Relaxed structures: ScInN2

A uniaxial stress strained ScInN2 along [0001]. Positive strain is tensile. Indices refer to the conventional cell of the ordered crystal (R-3m). On the cubic axes of the simpler crystal in which Sc and In aren't told apart, [0001] is of the type <111>. The atoms and the rest of the lattice relaxed, so that the only stress is the imposed one.

ScInN2 (R-3m), -1.5% uniaxial strain along [0001], relaxed in PBEsol:
{"group": "R-3m", "cell": {"a": 3.259, "c": 15.317}, "sites": [["In", "3a", 0, 0, 0], ["N", "6c", 0, 0, 0.2455], ["Sc", "3b", 0, 0, 0.5]]}

ScInN2 (R-3m), -3% uniaxial strain along [0001], relaxed in PBEsol:
{"group": "R-3m", "cell": {"a": 3.27, "c": 15.084}, "sites": [["In", "3a", 0, 0, 0], ["N", "6c", 0, 0, 0.2455], ["Sc", "3b", 0, 0, 0.5]]}

ScInN2 (R-3m), -4.5% uniaxial strain along [0001], relaxed in PBEsol:
{"group": "R-3m", "cell": {"a": 3.282, "c": 14.851}, "sites": [["In", "3a", 0, 0, 0], ["N", "6c", 0, 0, 0.2454], ["Sc", "3b", 0, 0, 0.5]]}

ScInN2 (R-3m), -4.5% uniaxial strain along [0001], other dimensions held, relaxed in PBEsol:
{"group": "R-3m", "cell": {"a": 3.249, "c": 14.851}, "sites": [["In", "3a", 0, 0, 0], ["N", "6c", 0, 0, 0.2455], ["Sc", "3b", 0, 0, 0.5]]}
